Relaxed structures: Sr4Ti3O10

The amount of Y in Sr4Ti3O10 was varied, by putting it in place of one Sr atom (9-fold site) in cells of 34 and 17 atoms. In each cell the atoms and the lattice relaxed.

Sr4Ti3O10 (I4/mmm), relaxed in r2SCAN+rVV10:
{"group": "I4/mmm", "cell": {"a": 3.894, "c": 28.069}, "sites": [["O", "4c", 0, 0.5, 0], ["O", "4e", 0, 0, 0.0695], ["O", "4e", 0, 0, 0.2094], ["O", "8g", 0, 0.5, 0.1389], ["Sr", "4e", 0, 0, 0.2975], ["Sr", "4e", 0, 0, 0.4315], ["Ti", "2a", 0, 0, 0], ["Ti", "4e", 0, 0, 0.1401]]}

Sr4Ti3O10 (I4/mmm), relaxed in HISS:
{"group": "I4/mmm", "cell": {"a": 3.878, "c": 27.968}, "sites": [["O", "4c", 0, 0.5, 0], ["O", "4e", 0, 0, 0.0693], ["O", "4e", 0, 0, 0.2088], ["O", "8g", 0, 0.5, 0.1388], ["Sr", "4e", 0, 0, 0.2975], ["Sr", "4e", 0, 0, 0.4315], ["Ti", "2a", 0, 0, 0], ["Ti", "4e", 0, 0, 0.1399]]}

Y substituting for Sr (9-fold site) in Sr4Ti3O10 (I4/mmm), 12.5% Y, relaxed in r2SCAN (doubtful: the result may have an error that comes from the set-up or the analysis):
34
Lattice="-3.9151 3.9053 -0.0039 -3.9105 -3.9007 -0.0042 1.9698 1.9508 13.961" pbc="T T T"
O -5.859 0.011 -0.001
Ti -3.904 0.014 0.02
O -3.887 1.952 0.103
O -3.865 -0.095 1.939
Sr -5.863 1.956 1.923
Sr -1.95 1.956 1.93
O -0.032 0.09 1.96
O -3.907 1.963 3.85
O -5.872 0.001 3.857
Ti -3.911 -0.003 3.94
Ti 0.005 0.01 3.873
O -3.905 -1.962 3.975
O -1.938 -0.002 3.96
Sr -5.855 1.939 5.656
Sr -1.973 1.966 5.663
O -3.974 0.05 5.859
O -3.821 3.862 6.106
O -1.826 -1.624 8.066
O -1.775 1.631 8.064
Sr -3.894 -0.006 8.259
Y -0.247 -0.008 8.324
O -2.144 3.907 9.684
Ti -1.986 -1.967 10.035
O -3.906 1.896 9.955
Ti -1.987 1.963 10.048
O 0.009 2.02 10.015
O -1.859 0.003 10.201
O -5.819 1.767 11.944
O -1.96 2.139 11.943
Sr -3.875 0 12.073
Sr 0.006 -0.001 12.067
O -1.942 -0.005 13.806
O 0.027 1.936 13.901
Ti -1.94 5.847 13.944

Y substituting for Sr (9-fold site) in Sr4Ti3O10 (I4/mmm), 12.5% Y, relaxed in PBEsol (doubtful: the result may have an error that comes from the set-up or the analysis):
34
Lattice="-3.902 3.8897 -0.005 -3.8947 -3.8825 -0.0051 1.9655 1.9414 13.8653" pbc="T T T"
O -5.84 0.018 0.006
Ti -3.881 0.013 0.015
O -3.873 1.946 0.124
O -3.843 -0.117 1.929
O -0.045 0.113 1.949
Sr -5.836 1.949 1.912
Sr -1.938 1.949 1.919
O -5.852 0.002 3.823
O -3.895 1.955 3.81
Ti -3.89 -0.002 3.917
O -1.933 -0.001 3.949
Ti 0.01 0.012 3.864
O -3.892 -1.952 3.972
Sr -5.824 1.929 5.614
Sr -1.969 1.962 5.623
O -3.976 0.07 5.831
O -3.801 3.832 6.056
O -1.824 -1.6 7.999
O -1.76 1.609 7.998
Sr -3.867 -0.008 8.205
Y -0.246 -0.011 8.266
O -2.136 3.887 9.59
O -3.893 1.889 9.871
O 0.007 2.005 9.948
Ti -1.975 -1.957 9.961
Ti -1.978 1.961 9.969
O -1.856 0 10.143
O -5.787 1.739 11.858
O -1.959 2.152 11.859
Sr -3.856 0.002 11.99
Sr 0.012 0.001 11.985
O -1.937 -0.002 13.687
Ti -5.818 1.939 13.847
O 0.027 1.926 13.794

Y substituting for Sr (9-fold site) in Sr4Ti3O10 (I4/mmm), 12.5% Y, relaxed in r2SCAN+rVV10 (doubtful: the result may have an error that comes from the set-up or the analysis):
34
Lattice="-3.905 3.8944 -0.004 -3.9002 -3.8897 -0.0041 1.9647 1.9451 13.9171" pbc="T T T"
O -5.847 0.014 -0.001
Ti -3.887 0.01 0.015
O -3.882 1.949 0.105
O -3.857 -0.095 1.936
Sr -5.845 1.949 1.918
Sr -1.942 1.949 1.924
O -0.033 0.092 1.954
O -5.858 0.002 3.845
O -3.897 1.958 3.836
Ti -3.899 -0.003 3.923
O -1.934 -0.001 3.947
Ti 0.007 0.009 3.868
O -3.896 -1.956 3.962
Sr -5.839 1.935 5.637
Sr -1.967 1.96 5.643
O -3.964 0.05 5.845
O -3.814 3.853 6.079
O -1.822 -1.625 8.036
O -1.775 1.629 8.035
Sr -3.885 -0.006 8.232
Y -0.24 -0.007 8.297
O -2.139 3.893 9.655
O -3.898 1.89 9.928
Ti -1.977 -1.958 10.007
Ti -1.979 1.962 10.014
O 0.006 2.008 9.984
O -1.858 0 10.169
O -5.806 1.761 11.908
O -1.955 2.133 11.909
Sr -3.862 0.001 12.033
Sr 0.009 0 12.03
O -1.94 -0.001 13.762
Ti -5.828 1.937 13.902
O 0.024 1.935 13.859

Y substituting for Sr (9-fold site) in Sr4Ti3O10 (I4/mmm), 12.5% Y, relaxed in HSE06 (doubtful: the result may have an error that comes from the set-up or the analysis):
34
Lattice="-3.9022 3.8947 -0.0043 -3.8985 -3.891 -0.0041 1.9642 1.9451 13.9202" pbc="T T T"
O -5.845 0.009 -0.004
Ti -3.886 0.01 0.018
O -3.884 1.95 0.093
O -3.859 -0.084 1.931
Sr -5.843 1.948 1.918
Sr -1.941 1.949 1.924
O -0.031 0.081 1.955
O -5.857 0.002 3.849
O -3.896 1.959 3.846
Ti -3.899 -0.003 3.929
O -1.933 -0.001 3.947
Ti 0.005 0.008 3.861
O -3.895 -1.958 3.956
Sr -5.838 1.933 5.641
Sr -1.966 1.962 5.648
O -3.961 0.044 5.834
O -3.812 3.857 6.087
O -1.817 -1.623 8.046
O -1.775 1.624 8.045
Sr -3.877 -0.006 8.233
Y -0.249 -0.006 8.301
O -2.127 3.893 9.662
O -3.891 1.892 9.927
Ti -1.974 -1.958 10.005
Ti -1.975 1.96 10.015
O 0.012 2.004 9.977
O -1.854 -0.001 10.165
O -5.806 1.771 11.911
O -1.951 2.122 11.909
Sr -3.859 0 12.036
Sr 0.009 -0.001 12.032
O -1.935 -0.003 13.778
O 0.024 1.938 13.865
Ti -1.927 5.825 13.903

Y substituting for Sr (9-fold site) in Sr4Ti3O10 (I4/mmm), 25% Y, spin-polarized, relaxed in r2SCAN (doubtful: the result may have an error that comes from the set-up or the analysis):
17
Lattice="0 -3.8931 0 -3.916 0 0.0108 1.9964 -1.9466 -13.8984" pbc="T T T"
Ti 1.962 -1.941 -13.852
Sr 0.01 -3.887 -11.928
O -1.944 -1.941 -11.892
Ti -1.939 -1.941 -9.962
O -1.932 -3.887 -9.925
O 0.02 -1.941 -9.933
Sr 0.034 -3.887 -8.24
O -1.959 -1.941 -7.77
O -0.293 -3.887 -5.901
Y -1.739 -1.941 -5.605
O 0.089 -1.941 -4.115
O -1.967 -3.887 -4.01
Ti 0.041 -3.887 -3.902
O -0.038 -3.887 -2.017
Sr -1.988 -1.941 -1.805
O -1.989 -3.887 0.006
O -0.03 -1.941 -0.008

Y substituting for Sr (9-fold site) in Sr4Ti3O10 (I4/mmm), 25% Y, spin-polarized, relaxed in PBEsol (doubtful: the result may have an error that comes from the set-up or the analysis):
17
Lattice="0 -3.878 0 -3.8988 0 0.0117 1.9912 -1.939 -13.8095" pbc="T T T"
Ti 1.952 -1.933 -13.766
Sr 0.009 -3.872 -11.848
O -1.935 -1.933 -11.813
O -1.921 -3.872 -9.856
Ti -1.929 -1.933 -9.888
O 0.02 -1.933 -9.862
Sr 0.036 -3.872 -8.189
O -1.953 -1.933 -7.722
O -0.331 -3.872 -5.872
Y -1.712 -1.933 -5.569
O 0.128 -1.933 -4.121
O -1.945 -3.872 -3.96
Ti 0.053 -3.872 -3.884
O -0.039 -3.872 -2.005
Sr -1.987 -1.933 -1.786
O -1.985 -3.872 0.006
O -0.034 -1.933 -0.01

Y substituting for Sr (9-fold site) in Sr4Ti3O10 (I4/mmm), 25% Y, spin-polarized, relaxed in r2SCAN+rVV10 (doubtful: the result may have an error that comes from the set-up or the analysis):
17
Lattice="0 -3.8828 0 -3.9029 0 0.0101 1.9872 -1.9414 -13.8643" pbc="T T T"
Ti 1.954 -1.936 -13.819
Sr 0.009 -3.877 -11.9
O -1.94 -1.936 -11.864
O -1.928 -3.877 -9.902
Ti -1.934 -1.936 -9.938
O 0.017 -1.936 -9.91
Sr 0.031 -3.877 -8.222
O -1.955 -1.936 -7.753
O -0.28 -3.877 -5.889
Y -1.746 -1.936 -5.59
O 0.086 -1.936 -4.099
O -1.959 -3.877 -4.001
Ti 0.038 -3.877 -3.891
O -0.037 -3.877 -2.009
Sr -1.98 -1.936 -1.804
O -1.982 -3.877 0.005
O -0.029 -1.936 -0.007
